Crystal record: Au6Cu (I4/mmm)

Au6Cu was built from Ag6Cu (Immm) by replacing Ag by Au.

Structure relaxed by r2SCAN in a DFT program. Relaxed separately: PBEsol and the machine-learned potential PET-OMat-S.

Computing times, on virtual CPUs of a shared Intel Xeon server
Method | k-points | One run
r2SCAN | 12×12×12 | 2.5 min on 2 CPUs
PBEsol | 12×12×12 | 4.4 min on 1 CPU
HSE06 | 10×10×10 | 70 s on 16 CPUs
PET-OMat-S | n/a | under 1 s on 1 CPU
One run is the wall time to compute the 7-atom cell from scratch, at fixed geometry with those k-points, plus any analysis of its bands, orbitals and charges, which differs between methods.

The cell's proportions changed by 83% as it relaxed. The density of states is a broadened average over interpolated bands, and can be 20% or more from the value at the Fermi level itself.

Property | Method and value
Formation energy (eV/atom) | r2SCAN gives −0.020, PBEsol gives −0.018, PET-OMat-S gives −0.022
Volume per atom (Å³) | r2SCAN gives 16.69, PBEsol gives 16.21, PET-OMat-S gives 17.07
Bulk modulus (GPa) | PBEsol gives 175, PET-OMat-S gives 133
Density of states within 0.4 eV of E_F (states/eV per atom) | r2SCAN gives 0.28, PBEsol gives 0.31
Shear modulus (GPa) | PBEsol gives 29, PET-OMat-S gives 10
Debye temperature from elasticity (K) | PBEsol gives 169, PET-OMat-S gives 99

It has no band gap in r2SCAN, and the states at the Fermi level are mainly Au s, Au d and Au p. It has none in HSE06 either.

At 0 K, PBEsol finds no imaginary vibration at the zone centre.

The crystal is tetragonal (I4/mmm). Its primitive cell in JSON:
{"lattice_angstrom": [[-2.9383, 0.0, 0.0], [0.0, 2.9383, 0.0], [1.4691, -1.4691, -13.5299]], "species": ["Cu", "Au", "Au", "Au", "Au", "Au", "Au"], "fractional": [[0.0, 0.0, 0.0], [0.8625, 0.8625, 0.7249], [0.1375, 0.1375, 0.2751], [0.7125, 0.7125, 0.425], [0.2875, 0.2875, 0.575], [0.5617, 0.5617, 0.1234], [0.4383, 0.4383, 0.8766]]}